Relaxed structures: BaO2

Shear strain was applied to BaO2 between [001] and [110]. The strain is the decrease of the right angle between them, in hundredths of a radian. Only the atoms relaxed in the strained cells.

BaO2 (I4/mmm), +1.2% shear strain between [001] and [110], relaxed in r2SCAN:
{"group": "C2/m", "cell": {"a": 5.389, "b": 5.389, "c": 4.335, "beta": 127.73}, "sites": [["Ba", "2a", 0, 0, 0], ["O", "4i", 0.1064, 0.5, 0.2159]]}

BaO2 (I4/mmm), +1.2% shear strain between [001] and [110], relaxed in PBEsol:
{"group": "C2/m", "cell": {"a": 5.337, "b": 5.337, "c": 4.279, "beta": 127.89}, "sites": [["Ba", "2a", 0, 0, 0], ["O", "4i", 0.1069, 0.5, 0.2175]]}

BaO2 (I4/mmm), +2.4% shear strain between [001] and [110], relaxed in r2SCAN:
{"group": "C2/m", "cell": {"a": 5.389, "b": 5.389, "c": 4.31, "beta": 127.31}, "sites": [["Ba", "2a", 0, 0, 0], ["O", "4i", 0.1048, 0.5, 0.2159]]}

BaO2 (I4/mmm), +2.4% shear strain between [001] and [110], relaxed in PBEsol:
{"group": "C2/m", "cell": {"a": 5.337, "b": 5.337, "c": 4.254, "beta": 127.46}, "sites": [["Ba", "2a", 0, 0, 0], ["O", "4i", 0.1051, 0.5, 0.2176]]}

BaO2 (I4/mmm), +3.6% shear strain between [001] and [110], relaxed in r2SCAN:
{"group": "C2/m", "cell": {"a": 5.389, "b": 5.389, "c": 4.285, "beta": 126.88}, "sites": [["Ba", "2a", 0, 0, 0], ["O", "4i", 0.1032, 0.5, 0.216]]}

BaO2 (I4/mmm), +3.6% shear strain between [001] and [110], relaxed in PBEsol:
{"group": "C2/m", "cell": {"a": 5.337, "b": 5.337, "c": 4.229, "beta": 127.04}, "sites": [["Ba", "2a", 0, 0, 0], ["O", "4i", 0.1033, 0.5, 0.2176]]}
